Relaxed structures: Cu2HgSnTe4

In Cu2HgSnTe4, one Cu atom in 8 was replaced by Fe or In. All runs used one cell of 32 atoms, in which the atoms and the lattice relaxed.

Fe substituting for Cu in Cu2HgSnTe4 (I-42m), 1 in 8, spin-polarized, relaxed in r2SCAN:
{"group": "I-4", "cell": {"a": 8.88, "c": 24.778}, "sites": [["Cu", "2a", 0, 0, 0], ["Cu", "2c", 0, 0.5, 0.25], ["Cu", "2d", 0, 0.5, 0.75], ["Cu", "4e", 0, 0, 0.2501], ["Cu", "4f", 0, 0.5, 0.5015], ["Fe", "2b", 0, 0, 0.5], ["Hg", "8g", 0.2453, 0.7492, 0.8737], ["Sn", "8g", 0.2492, 0.2494, 0.8745], ["Te", "8g", 0.0004, 0.2533, 0.4454], ["Te", "8g", 0.0021, 0.7501, 0.1967], ["Te", "8g", 0.0027, 0.2493, 0.9463], ["Te", "8g", 0.003, 0.75, 0.6966]]}

Fe substituting for Cu in Cu2HgSnTe4 (I-42m), 1 in 8, spin-polarized, relaxed in PBEsol:
{"group": "I-4", "cell": {"a": 8.786, "c": 24.552}, "sites": [["Cu", "2a", 0, 0, 0], ["Cu", "2c", 0, 0.5, 0.25], ["Cu", "2d", 0, 0.5, 0.75], ["Cu", "4e", 0, 0, 0.2499], ["Cu", "4f", 0, 0.5, 0.5013], ["Fe", "2b", 0, 0, 0.5], ["Hg", "8g", 0.2465, 0.7489, 0.8742], ["Sn", "8g", 0.2491, 0.2503, 0.3748], ["Te", "8g", 0.0001, 0.2502, 0.1971], ["Te", "8g", 0.0011, 0.7502, 0.6973], ["Te", "8g", 0.0013, 0.2493, 0.9469], ["Te", "8g", 0.0024, 0.7502, 0.4475]]}

Fe substituting for Cu in Cu2HgSnTe4 (I-42m), 1 in 8, spin-polarized, relaxed in r2SCAN+rVV10:
{"group": "I-4", "cell": {"a": 8.825, "c": 24.628}, "sites": [["Cu", "2a", 0, 0, 0], ["Cu", "2c", 0, 0.5, 0.25], ["Cu", "2d", 0, 0.5, 0.75], ["Cu", "4e", 0, 0, 0.2502], ["Cu", "4f", 0, 0.5, 0.5015], ["Fe", "2b", 0, 0, 0.5], ["Hg", "8g", 0.2454, 0.7492, 0.8738], ["Sn", "8g", 0.2492, 0.7505, 0.1254], ["Te", "8g", 0.0002, 0.7467, 0.4456], ["Te", "8g", 0.0016, 0.7502, 0.1968], ["Te", "8g", 0.0025, 0.2492, 0.9464], ["Te", "8g", 0.0027, 0.7499, 0.6966]]}

In substituting for Cu in Cu2HgSnTe4 (I-42m), 1 in 8, relaxed in r2SCAN:
{"group": "I-4", "cell": {"a": 8.938, "c": 25.167}, "sites": [["Cu", "2a", 0, 0, 0], ["Cu", "2c", 0, 0.5, 0.25], ["Cu", "2d", 0, 0.5, 0.75], ["Cu", "4e", 0, 0, 0.25], ["Cu", "4f", 0, 0.5, 0.5033], ["Hg", "8g", 0.2251, 0.7484, 0.8672], ["In", "2b", 0, 0, 0.5], ["Sn", "8g", 0.2439, 0.2497, 0.8749], ["Te", "8g", 0.0044, 0.7502, 0.198], ["Te", "8g", 0.0047, 0.7518, 0.947], ["Te", "8g", 0.005, 0.75, 0.6979], ["Te", "8g", 0.0121, 0.7316, 0.4401]]}

In substituting for Cu in Cu2HgSnTe4 (I-42m), 1 in 8, relaxed in PBEsol:
{"group": "I-4", "cell": {"a": 8.859, "c": 24.928}, "sites": [["Cu", "2a", 0, 0, 0], ["Cu", "2c", 0, 0.5, 0.25], ["Cu", "2d", 0, 0.5, 0.75], ["Cu", "4e", 0, 0, 0.2503], ["Cu", "4f", 0, 0.5, 0.5035], ["Hg", "8g", 0.2293, 0.7487, 0.8687], ["In", "2b", 0, 0, 0.5], ["Sn", "8g", 0.2425, 0.2495, 0.874], ["Te", "8g", 0.0014, 0.7504, 0.1988], ["Te", "8g", 0.0018, 0.7498, 0.6984], ["Te", "8g", 0.0051, 0.752, 0.9476], ["Te", "8g", 0.0108, 0.7294, 0.4401]]}

In substituting for Cu in Cu2HgSnTe4 (I-42m), 1 in 8, relaxed in r2SCAN+rVV10:
{"group": "I-4", "cell": {"a": 8.869, "c": 25.038}, "sites": [["Cu", "2a", 0, 0, 0], ["Cu", "2c", 0, 0.5, 0.25], ["Cu", "2d", 0, 0.5, 0.75], ["Cu", "4e", 0, 0, 0.25], ["Cu", "4f", 0, 0.5, 0.5031], ["Hg", "8g", 0.2234, 0.7481, 0.8648], ["In", "2b", 0, 0, 0.5], ["Sn", "8g", 0.2444, 0.2496, 0.8769], ["Te", "8g", 0.008, 0.7502, 0.198], ["Te", "8g", 0.009, 0.75, 0.698], ["Te", "8g", 0.0096, 0.7518, 0.9471], ["Te", "8g", 0.0178, 0.7313, 0.4399]]}
